Relaxed structures: TiH2

Biaxial strain was applied to TiH2 in the (001) plane. Positive strain is tensile. The atoms and the rest of the lattice relaxed, so that the only stress is the imposed one.

TiH2 (Fm-3m), -1.5% biaxial strain in the (001) plane, relaxed in PBEsol (our DFT code):
{"group": "I4/mmm", "cell": {"a": 3.048, "c": 4.519}, "sites": [["H", "4d", 0, 0.5, 0.25], ["Ti", "2a", 0, 0, 0]]}

TiH2 (Fm-3m), -1.5% biaxial strain in the (001) plane, relaxed in LDA (VASP):
{"group": "I4/mmm", "cell": {"a": 3.026, "c": 4.491}, "sites": [["H", "4d", 0, 0.5, 0.25], ["Ti", "2a", 0, 0, 0]]}

TiH2 (Fm-3m), -1.5% biaxial strain in the (001) plane, relaxed in r2SCAN (our DFT code):
{"group": "I4/mmm", "cell": {"a": 3.068, "c": 4.56}, "sites": [["H", "4d", 0, 0.5, 0.25], ["Ti", "2a", 0, 0, 0]]}

TiH2 (Fm-3m), -3% biaxial strain in the (001) plane, relaxed in PBEsol (our DFT code):
{"group": "I4/mmm", "cell": {"a": 3.001, "c": 4.614}, "sites": [["H", "4d", 0, 0.5, 0.25], ["Ti", "2a", 0, 0, 0]]}

TiH2 (Fm-3m), -3% biaxial strain in the (001) plane, relaxed in LDA (VASP):
{"group": "I4/mmm", "cell": {"a": 2.98, "c": 4.585}, "sites": [["H", "4d", 0, 0.5, 0.25], ["Ti", "2a", 0, 0, 0]]}

TiH2 (Fm-3m), -3% biaxial strain in the (001) plane, relaxed in r2SCAN (our DFT code):
{"group": "I4/mmm", "cell": {"a": 3.021, "c": 4.648}, "sites": [["H", "4d", 0, 0.5, 0.25], ["Ti", "2a", 0, 0, 0]]}

TiH2 (Fm-3m), -4.5% biaxial strain in the (001) plane, relaxed in PBEsol (our DFT code):
{"group": "I4/mmm", "cell": {"a": 2.955, "c": 4.691}, "sites": [["H", "4d", 0, 0.5, 0.25], ["Ti", "2a", 0, 0, 0]]}

TiH2 (Fm-3m), -4.5% biaxial strain in the (001) plane, relaxed in LDA (VASP):
{"group": "I4/mmm", "cell": {"a": 2.934, "c": 4.663}, "sites": [["H", "4d", 0, 0.5, 0.25], ["Ti", "2a", 0, 0, 0]]}

TiH2 (Fm-3m), -4.5% biaxial strain in the (001) plane, relaxed in r2SCAN (our DFT code):
{"group": "I4/mmm", "cell": {"a": 2.975, "c": 4.718}, "sites": [["H", "4d", 0, 0.5, 0.25], ["Ti", "2a", 0, 0, 0]]}

TiH2 (Fm-3m), -4.5% biaxial strain in the (001) plane, relaxed in PBE (SIESTA):
{"group": "I4/mmm", "cell": {"a": 2.989, "c": 4.719}, "sites": [["H", "4d", 0, 0.5, 0.25], ["Ti", "2a", 0, 0, 0]]}

TiH2 (Fm-3m), -4.5% biaxial strain in the (001) plane, other dimensions held, relaxed in PBEsol (our DFT code):
{"group": "I4/mmm", "cell": {"a": 2.955, "c": 4.376}, "sites": [["H", "4d", 0, 0.5, 0.25], ["Ti", "2a", 0, 0, 0]]}

TiH2 (Fm-3m), -4.5% biaxial strain in the (001) plane, other dimensions held, relaxed in LDA (VASP):
{"group": "I4/mmm", "cell": {"a": 2.934, "c": 4.345}, "sites": [["H", "4d", 0, 0.5, 0.25], ["Ti", "2a", 0, 0, 0]]}

TiH2 (Fm-3m), -4.5% biaxial strain in the (001) plane, other dimensions held, relaxed in r2SCAN (our DFT code):
{"group": "I4/mmm", "cell": {"a": 2.975, "c": 4.405}, "sites": [["H", "4d", 0, 0.5, 0.25], ["Ti", "2a", 0, 0, 0]]}
